Relaxed structures: Ru2PtCuAl

In Ru2PtCuAl, every Cu atom was replaced by Co or Ag. Each began in the structure of Ru2PtCuAl, and the atoms and the lattice relaxed within its symmetry.

Ru2PtAgAl (I4mm), held on the lattice of Ru2PtCuAl, relaxed in PBEsol (Quantum ESPRESSO):
{"group": "I4mm", "cell": {"a": 2.928, "c": 15.43}, "sites": [["Ag", "2a", 0, 0, 0.8043], ["Al", "2a", 0, 0, 0.9985], ["Pt", "2a", 0, 0, 0.1947], ["Ru", "2a", 0, 0, 0.4135], ["Ru", "2a", 0, 0, 0.5891]]}
